MgHf2Nb (Pmm2)

MgHf2Nb was modelled from MgHf2Zr (Pmm2; itself made from HfZr by substitution) by replacing Zr by Nb.

Method
VASP relaxed the cell in PBEsol, with PBE PAW potentials (Mg, Nb_sv, Hf_pv), a 450 eV cutoff, Gaussian smearing of 0.1 eV. That geometry also served for r2SCAN+rVV10 (VASP). A copy was also relaxed with the machine-learned potential SevenNet-0.

Computing times, on virtual CPUs of a shared server
Method | k-points | One run
PBEsol (VASP) | 11×2×6 | 3 min on 8 CPUs
r2SCAN+rVV10 (VASP) | 11×2×6 | 5.2 min on 16 CPUs
SevenNet-0 | n/a | under 1 s on 1 CPU
One run is the wall time to compute the 12-atom cell from scratch, at fixed geometry with those k-points, plus any analysis of its bands, orbitals and charges, which differs between methods.

The density of states is a broadened average over interpolated bands, and can be 20% or more from the value at the Fermi level itself.

Structure
The crystal is orthorhombic (Pmm2). Its primitive cell in extended XYZ format, in Å:
12
Lattice="-2.9573 0 0 0 14.6908 0 0 0 -5.5554" pbc="T T T"
Mg 0 9.757 -0.068
Mg 0 4.934 -0.068
Mg -1.479 0 -2.932
Nb 0 0 -0.145
Nb -1.479 9.857 -2.833
Nb -1.479 4.834 -2.833
Hf -1.479 7.345 -4.351
Hf -1.479 2.449 -4.605
Hf -1.479 12.242 -4.605
Hf 0 7.345 -1.809
Hf 0 2.461 -1.765
Hf 0 12.23 -1.765

Properties
Method | Formation energy (eV/atom) | Volume per atom (Å³) | Bulk modulus (GPa) | Density of states within 0.4 eV of E_F (states/eV per atom)
PBEsol | 0.199 | 20.11 | n/a | 1.02
SevenNet-0 | 0.198 | 21.04 | 91 | n/a
r2SCAN+rVV10 | n/a | n/a | n/a | 0.93

It has no band gap in PBEsol, and the states at the Fermi level are mainly Hf d and Nb d. Local-orbital PBE in the program CP2K has no result, as it failed a test of convergence.

Stability
At 0 K, SevenNet-0 finds no imaginary vibration in a supercell of 24 atoms. In PBEsol it is unstable against its elements.